Relaxed structures: Pb5S4Se

Films of Pb5S4Se with (110) faces were cut to different thicknesses. Each has the bulk's composition, and bare surfaces. Indices refer to the conventional cell of the ordered crystal (I4/mmm). On the cubic axes of the simpler crystal in which S and Se aren't told apart, (110) is of the type {100}. The in-plane lattice was held at the bulk's, and all atoms relaxed.

The (110) surface of Pb5S4Se (I4/mmm), 5.9 Å film, relaxed in LDA (VASP):
20
Lattice="5.895 0 0 -2.9475 14.7267 0 0 0 15.9451" pbc="T T F"
Se 0 0 6.516
Pb 2.948 0 6.618
Pb 0 3.01 6.6
Pb 2.948 5.891 6.598
Pb 0 8.836 6.598
Pb 2.948 11.716 6.6
S 2.948 2.957 6.681
S 0 5.917 6.682
S 2.948 8.81 6.682
S 0 11.77 6.681
Pb 0 0 9.327
S 0 2.957 9.264
Pb 2.948 3.01 9.346
Pb 0 5.891 9.347
S 2.948 5.917 9.263
S 0 8.81 9.263
Pb 2.948 8.836 9.347
Pb 0 11.716 9.346
S 2.948 11.77 9.264
Se 2.948 0 9.43

The (110) surface of Pb5S4Se (I4/mmm), 8.8 Å film, relaxed in LDA (VASP):
30
Lattice="5.895 0 0 -2.9475 14.7267 0 0 0 18.8901" pbc="T T F"
Se 0 0 6.464
Pb 2.948 0 6.515
Pb 0 3.021 6.625
S 2.948 2.967 6.589
S 0 5.914 6.59
Pb 2.948 5.883 6.619
Pb 0 8.843 6.619
S 2.948 8.813 6.59
Pb 2.948 11.706 6.625
S 0 11.76 6.589
Pb 0 0 9.445
Se 2.948 0 9.445
S 0 2.956 9.445
Pb 2.948 2.987 9.445
Pb 0 5.897 9.445
S 2.948 5.911 9.445
S 0 8.816 9.445
Pb 2.948 8.829 9.445
Pb 0 11.74 9.445
S 2.948 11.771 9.445
Pb 0 3.021 12.265
S 2.948 2.967 12.301
S 0 5.914 12.3
Pb 2.948 5.883 12.271
Pb 0 8.843 12.271
S 2.948 8.813 12.3
Pb 2.948 11.706 12.265
S 0 11.76 12.301
Se 0 0 12.426
Pb 2.948 0 12.375

The (110) surface of Pb5S4Se (I4/mmm), 11.8 Å film, relaxed in LDA (VASP):
40
Lattice="5.895 0 0 -2.9475 14.7267 0 0 0 21.8352" pbc="T T F"
Se 0 0 6.406
Pb 2.948 0 6.514
Pb 0 3.01 6.595
S 2.948 2.958 6.622
S 0 5.917 6.625
Pb 2.948 5.892 6.602
Pb 0 8.834 6.602
S 2.948 8.81 6.625
Pb 2.948 11.717 6.595
S 0 11.769 6.622
Pb 0 0 9.31
S 0 2.951 9.325
S 2.948 5.917 9.332
S 0 8.81 9.332
S 2.948 11.775 9.325
Se 2.948 0 9.381
Pb 2.948 3 9.365
Pb 0 5.889 9.371
Pb 2.948 8.837 9.371
Pb 0 11.726 9.365
Se 0 0 12.454
Pb 2.948 0 12.525
Pb 0 3 12.47
S 2.948 2.951 12.51
S 0 5.917 12.503
Pb 2.948 5.889 12.464
Pb 0 8.837 12.464
S 2.948 8.81 12.503
Pb 2.948 11.726 12.47
S 0 11.775 12.51
S 0 2.958 15.213
Pb 2.948 3.01 15.24
Pb 0 5.892 15.234
S 2.948 5.917 15.211
S 0 8.81 15.211
Pb 2.948 8.834 15.234
Pb 0 11.717 15.24
S 2.948 11.769 15.213
Pb 0 0 15.322
Se 2.948 0 15.429
